TaW7 (Cmmm)

This crystal was modelled from TiW7 (Cmmm; itself made from W by substitution) by replacing Ti by Ta.

Our DFT code relaxed the cell in r2SCAN, with our DFT code's soft PAW datasets, plane waves to 500 eV, Gaussian smearing of 0.1 eV. A copy was also relaxed with PBEsol (our DFT code) and the machine-learned potential MACE-MPA-0.

Computing times, on virtual CPUs of a shared Intel Xeon (Granite Rapids) server
Method | k-points | One run
r2SCAN (our DFT code) | 14×14×2 | 2.7 min on 2 CPUs
r2SCAN (VASP) | 14×14×2 | not given
PBEsol (our DFT code) | 14×14×2 | 2.2 min on 1 CPU
r2SCAN+SOC (our DFT code) | 14×14×2 | 13 min on 2 CPUs
MACE-MPA-0 | n/a | under 1 s on 1 CPU
One run is the wall time to compute the 8-atom cell from scratch, at fixed geometry with those k-points, plus any analysis of its bands, orbitals and charges, which differs between methods.

The density of states is a broadened average over interpolated bands, and can be 20% or more from the value at the Fermi level itself.

data_TaW7
_symmetry_space_group_name_H-M 'Cmmm'
_symmetry_Int_Tables_number 65
_cell_length_a 3.179
_cell_length_b 4.505
_cell_length_c 18
_cell_angle_alpha 90
_cell_angle_beta 90
_cell_angle_gamma 90
loop_
_atom_site_label
_atom_site_fract_x
_atom_site_fract_y
_atom_site_fract_z
Ta1 0 0 0.5
W1 0 0 0.248
W2 0 0.5 0.3714
W3 0 0.5 0.1242
W4 0 0 0

At 0 K, PBEsol finds no imaginary vibration at the zone centre.

Property | r2SCAN | PBEsol | MACE-MPA-0
Formation energy (eV/atom) | −0.030 | −0.033 | −0.026
Volume per atom (Å³) | 16.11 | 15.89 | 16.29
Bulk modulus (GPa) | n/a | 308 | 352
Density of states at E_F (states/eV per atom) | 0.37 | 0.40 | n/a
Shear modulus (GPa) | n/a | 143 | 137
Debye temperature from elasticity (K) | n/a | 361 | 356
Highest phonon at Γ (cm⁻¹) | n/a | 220 | 201

It has no band gap in r2SCAN, and the states at the Fermi level are mainly W d.